Relaxed structures: CrPt3

Films of CrPt3 with (0001) faces were cut to different thicknesses. Each has the bulk's composition, and bare surfaces. The in-plane lattice was held at the bulk's, and all atoms relaxed.

CrPt3 (P63/mmc), spin-polarized, relaxed in r2SCAN:
{"group": "P6_3/mmc", "cell": {"a": 5.49, "c": 9.072}, "sites": [["Cr", "2a", 0, 0, 0], ["Cr", "2c", "1/3", "2/3", 0.25], ["Pt", "6g", 0, 0.5, 0], ["Pt", "6h", 0.1665, 0.3331, 0.75]]}

CrPt3 (P63/mmc), spin-polarized, relaxed in PBEsol:
{"group": "P6_3/mmc", "cell": {"a": 5.452, "c": 8.945}, "sites": [["Cr", "2a", 0, 0, 0], ["Cr", "2c", "1/3", "2/3", 0.25], ["Pt", "6g", 0, 0.5, 0], ["Pt", "6h", 0.1657, 0.3314, 0.75]]}

CrPt3 (P63/mmc), spin-polarized, relaxed in r2SCAN+rVV10:
{"group": "P6_3/mmc", "cell": {"a": 5.47, "c": 9.03}, "sites": [["Cr", "2a", 0, 0, 0], ["Cr", "2c", "1/3", "2/3", 0.25], ["Pt", "6g", 0, 0.5, 0], ["Pt", "6h", 0.1664, 0.3329, 0.75]]}

The (0001) surface of CrPt3 (P63/mmc), 4.5 Å film, spin-polarized, relaxed in r2SCAN:
8
Lattice="5.4898 0 0 -2.7449 4.7543 0 0 0 15.2356" pbc="T T F"
Pt 1.353 0.781 6.486
Pt 4.137 0.781 6.486
Cr 0 3.17 6.504
Pt 2.745 3.192 6.486
Cr 0 0 8.732
Pt -1.353 2.388 8.75
Pt 1.353 2.388 8.75
Pt 0 4.732 8.75

The (0001) surface of CrPt3 (P63/mmc), 4.5 Å film, spin-polarized, relaxed in PBEsol:
8
Lattice="5.4522 0 0 -2.7261 4.7217 0 0 0 15.2356" pbc="T T F"
Pt 1.347 0.777 6.478
Pt 4.106 0.777 6.478
Pt 2.726 3.167 6.478
Cr 0 3.148 6.667
Cr 0 0 8.569
Pt -1.347 2.37 8.758
Pt 1.347 2.37 8.758
Pt 0 4.703 8.758

The (0001) surface of CrPt3 (P63/mmc), 4.5 Å film, spin-polarized, relaxed in r2SCAN+rVV10:
8
Lattice="5.4696 0 0 -2.7348 4.7368 0 0 0 15.2356" pbc="T T F"
Pt 1.348 0.778 6.49
Pt 4.121 0.778 6.49
Cr 0 3.158 6.503
Pt 2.735 3.18 6.49
Cr 0 0 8.732
Pt -1.348 2.379 8.746
Pt 1.348 2.379 8.746
Pt 0 4.715 8.746

The (0001) surface of CrPt3 (P63/mmc), 6.7 Å film, spin-polarized, relaxed in r2SCAN:
12
Lattice="5.4898 0 0 -2.7449 4.7543 0 0 0 17.4713" pbc="T T F"
Cr 0 3.17 6.422
Pt 1.352 0.781 6.481
Pt 4.138 0.781 6.481
Pt 2.745 3.193 6.481
Cr 0 0 8.736
Pt 2.745 0 8.736
Pt -1.372 2.377 8.736
Pt 1.372 2.377 8.736
Pt 0 1.561 10.991
Cr 2.745 1.585 11.049
Pt -1.393 3.974 10.991
Pt 1.393 3.974 10.991

The (0001) surface of CrPt3 (P63/mmc), 6.7 Å film, spin-polarized, relaxed in PBEsol:
12
Lattice="5.4522 0 0 -2.7261 4.7217 0 0 0 17.4713" pbc="T T F"
Pt 1.334 0.77 6.525
Pt 4.118 0.77 6.525
Cr 0 3.148 6.541
Pt 2.726 3.181 6.525
Cr 0 0 8.736
Pt 2.726 0 8.736
Pt -1.363 2.361 8.736
Pt 1.363 2.361 8.736
Pt 0 1.541 10.946
Cr 2.726 1.574 10.93
Pt -1.392 3.951 10.946
Pt 1.392 3.951 10.946

The (0001) surface of CrPt3 (P63/mmc), 6.7 Å film, spin-polarized, relaxed in r2SCAN+rVV10:
12
Lattice="5.4696 0 0 -2.7348 4.7368 0 0 0 17.4713" pbc="T T F"
Cr 0 3.158 6.426
Pt 1.348 0.778 6.488
Pt 4.122 0.778 6.488
Pt 2.735 3.18 6.488
Cr 0 0 8.736
Pt 2.735 0 8.736
Pt -1.367 2.368 8.736
Pt 1.367 2.368 8.736
Pt 0 1.556 10.984
Cr 2.735 1.579 11.045
Pt -1.387 3.959 10.984
Pt 1.387 3.959 10.984

The (0001) surface of CrPt3 (P63/mmc), 11.2 Å film, spin-polarized, relaxed in r2SCAN:
20
Lattice="5.4898 0 0 -2.7449 4.7543 0 0 0 21.9425" pbc="T T F"
Cr 0 3.17 6.409
Pt 1.353 0.781 6.454
Pt 4.137 0.781 6.454
Pt 2.745 3.192 6.454
Cr 0 0 8.692
Pt 2.745 0.003 8.704
Pt 1.375 2.376 8.704
Pt 4.115 2.376 8.704
Pt 0 1.581 10.971
Cr 2.745 1.585 10.971
Pt -1.376 3.964 10.971
Pt 1.376 3.964 10.971
Pt 2.745 0.003 13.238
Pt 1.375 2.376 13.238
Pt 4.115 2.376 13.238
Cr 0 0 13.251
Pt 1.353 0.781 15.489
Pt 4.137 0.781 15.489
Cr 0 3.17 15.533
Pt 2.745 3.192 15.489

The (0001) surface of CrPt3 (P63/mmc), 11.2 Å film, spin-polarized, relaxed in PBEsol:
20
Lattice="5.4522 0 0 -2.7261 4.7217 0 0 0 21.9425" pbc="T T F"
Pt 1.338 0.772 6.523
Pt 4.114 0.772 6.523
Pt 2.726 3.177 6.523
Cr 0 3.148 6.557
Cr 0 0 8.697
Pt 2.726 0.005 8.748
Pt 1.368 2.358 8.748
Pt 4.084 2.358 8.748
Pt 0 1.559 10.971
Cr 2.726 1.574 10.971
Pt -1.376 3.942 10.971
Pt 1.376 3.942 10.971
Cr 0 0 13.246
Pt 2.726 0.005 13.195
Pt 1.368 2.358 13.195
Pt 4.084 2.358 13.195
Pt 1.338 0.772 15.419
Pt 4.114 0.772 15.419
Cr 0 3.148 15.385
Pt 2.726 3.177 15.419

The (0001) surface of CrPt3 (P63/mmc), 11.2 Å film, spin-polarized, relaxed in r2SCAN+rVV10:
20
Lattice="5.4696 0 0 -2.7348 4.7368 0 0 0 21.9425" pbc="T T F"
Cr 0 3.158 6.424
Pt 1.348 0.778 6.471
Pt 4.121 0.778 6.471
Pt 2.735 3.18 6.471
Cr 0 0 8.7
Pt 2.735 0.003 8.714
Pt 1.37 2.367 8.714
Pt 4.1 2.367 8.714
Pt 0 1.575 10.971
Cr 2.735 1.579 10.971
Pt -1.371 3.95 10.971
Pt 1.371 3.95 10.971
Cr 0 0 13.242
Pt 2.735 0.003 13.228
Pt 1.37 2.367 13.228
Pt 4.1 2.367 13.228
Pt 1.348 0.778 15.472
Pt 4.121 0.778 15.472
Cr 0 3.158 15.519
Pt 2.735 3.18 15.472
